Tetragonal ZrTiZnIn from first principles

ZrTiZnIn was built from HfTiZnIn (P4mm) by replacing Hf by Zr.

We optimised the atoms and lattice with plane-wave r2SCAN in our DFT code, keeping the symmetry. For comparison we relaxed it with the hybrid HSE06 (our DFT code).

Computing times, on virtual CPUs of a shared AMD EPYC server
Method | k-points | One run
r2SCAN (our DFT code) | 13×13×5 | 50 s on 1 CPU
r2SCAN-L (VASP) | 13×13×5 | not given
TPSS (VASP) | 13×13×5 | not given
HISS (our DFT code) | 11×11×4 | 62 s on 4 CPUs
HSE06 (our DFT code) | 11×11×4 | 47 s on 4 CPUs
PBEsol+DMFT (w2dynamics) | 18×18×6 | not given
One run is the wall time to compute the 4-atom cell from scratch, at fixed geometry with those k-points, plus any analysis of its bands, orbitals and charges, which differs between methods. DMFT's k-points and times are for primitive cells, which can have fewer atoms, and one run covers its bands and all the iterations of its loop.

The plasma energy is the unscreened one, from the bands' slopes on the Fermi surface, which was sampled on a fine grid of its own, and not on the k-mesh. It is not the plasmon's energy, which is shifted by transitions between bands. Among metals that have been measured, Drude fits to optical data mostly come within 10% of such values for simple and noble metals. They are up to about 40% lower for transition metals and their compounds, and lower still for strongly correlated ones. The mean over directions is a root mean square, and can be far from the value in any one direction: here the values in the basal plane and along c differ by a factor of up to 1.8. The resistivity is only the part that phonons cause in a perfect, ordered crystal, by the Boltzmann equation with harmonic phonons and no thermal expansion. In tests, half of 74 compounds measured 1.1 to 2 times r2SCAN's value, or 1.2 to 2.1 times PBEsol's, in part from their defects. A quarter measured more, carbides often several times as much, and a few about a third less than was computed. The mean over directions is the inverse of the mean conductivity, and is near a polycrystal's value. HSE06 tends to make a metal's bands too wide and its moments too large, so a GGA is often nearer to measurement.

The crystal is tetragonal, P4mm (No. 99), with a = 2.996 Å, c = 8.282 Å. Its sites are Ti 1a (0, 0, 0.451); Zn 1b (1/2, 1/2, 0.241); In 1b (1/2, 1/2, 0.713); Zr 1a (0, 0, 0.000).

Property | r2SCAN | HSE06
Formation energy (eV/atom) | −0.274 | −0.219
Volume per atom (Å³) | 18.58 | 18.66
Resistivity from phonons at 300 K (mean over directions), in μΩ cm | 51.4 | n/a
Drude plasma energy (mean over directions), in eV | 3.45 | n/a

It has no band gap in r2SCAN, and the states at the Fermi level are mainly Ti d and Zr d. It has none in HISS or HSE06 either. PBEsol in our DFT code disagrees on the resistivity from phonons at 300 K (mean over directions), giving 33.5 μΩ cm. Dynamical mean-field theory (PBEsol+DMFT in w2dynamics; U = 3.7 eV and J = 0.57 eV on Ti d) describes the paramagnet at 600 K. Such results depend on U and J. The paramagnet is a Fermi liquid. It has a mass enhancement of 1.3 and no large unscreened d moment.

At 0 K, r2SCAN finds no imaginary vibration in a supercell of 128 atoms.